Relaxed structures: Sr2Rh4NiP3

Biaxial strain was applied to Sr2Rh4NiP3 in the (100) plane. Positive strain is tensile. Indices refer to the conventional cell of the ordered crystal (P-4m2). The atoms and the rest of the lattice relaxed, so that the only stress is the imposed one.

Sr2Rh4NiP3 (P-4m2), -1% biaxial strain in the (100) plane, spin-polarized, relaxed in PBEsol (VASP):
{"group": "Pmm2", "cell": {"a": 4.079, "b": 4.166, "c": 9.539}, "sites": [["Ni", "1a", 0, 0, 0.9982], ["P", "1b", 0, 0.5, 0.6335], ["P", "1c", 0.5, 0, 0.3659], ["P", "1d", 0.5, 0.5, 0.0014], ["Rh", "1a", 0, 0, 0.4995], ["Rh", "1b", 0, 0.5, 0.8758], ["Rh", "1c", 0.5, 0, 0.1248], ["Rh", "1d", 0.5, 0.5, 0.5007], ["Sr", "1b", 0, 0.5, 0.2426], ["Sr", "1c", 0.5, 0, 0.7577]]}

Sr2Rh4NiP3 (P-4m2), +1% biaxial strain in the (100) plane, spin-polarized, relaxed in PBEsol (VASP):
{"group": "Pmm2", "cell": {"a": 4.073, "b": 4.161, "c": 9.732}, "sites": [["Ni", "1a", 0, 0, 0.9983], ["P", "1b", 0, 0.5, 0.6331], ["P", "1c", 0.5, 0, 0.3659], ["P", "1d", 0.5, 0.5, 0.0014], ["Rh", "1a", 0, 0, 0.4993], ["Rh", "1b", 0, 0.5, 0.8751], ["Rh", "1c", 0.5, 0, 0.1258], ["Rh", "1d", 0.5, 0.5, 0.5009], ["Sr", "1b", 0, 0.5, 0.2425], ["Sr", "1c", 0.5, 0, 0.7577]]}

Sr2Rh4NiP3 (P-4m2), +2% biaxial strain in the (100) plane, spin-polarized, relaxed in PBEsol (VASP):
{"group": "Pmm2", "cell": {"a": 4.025, "b": 4.202, "c": 9.828}, "sites": [["Ni", "1a", 0, 0, 0.9967], ["P", "1b", 0, 0.5, 0.6324], ["P", "1c", 0.5, 0, 0.3652], ["P", "1d", 0.5, 0.5, 0.0028], ["Rh", "1a", 0, 0, 0.4983], ["Rh", "1b", 0, 0.5, 0.8758], ["Rh", "1c", 0.5, 0, 0.1265], ["Rh", "1d", 0.5, 0.5, 0.502], ["Sr", "1b", 0, 0.5, 0.2427], ["Sr", "1c", 0.5, 0, 0.7576]]}

Sr2Rh4NiP3 (P-4m2), +2% biaxial strain in the (100) plane, other dimensions held, spin-polarized, relaxed in PBEsol (VASP):
{"group": "Pmm2", "cell": {"a": 4.12, "b": 4.202, "c": 9.828}, "sites": [["Ni", "1a", 0, 0, 0.9986], ["P", "1b", 0, 0.5, 0.6325], ["P", "1c", 0.5, 0, 0.3663], ["P", "1d", 0.5, 0.5, 0.0013], ["Rh", "1a", 0, 0, 0.499], ["Rh", "1b", 0, 0.5, 0.8764], ["Rh", "1c", 0.5, 0, 0.1247], ["Rh", "1d", 0.5, 0.5, 0.5012], ["Sr", "1b", 0, 0.5, 0.2423], ["Sr", "1c", 0.5, 0, 0.7579]]}
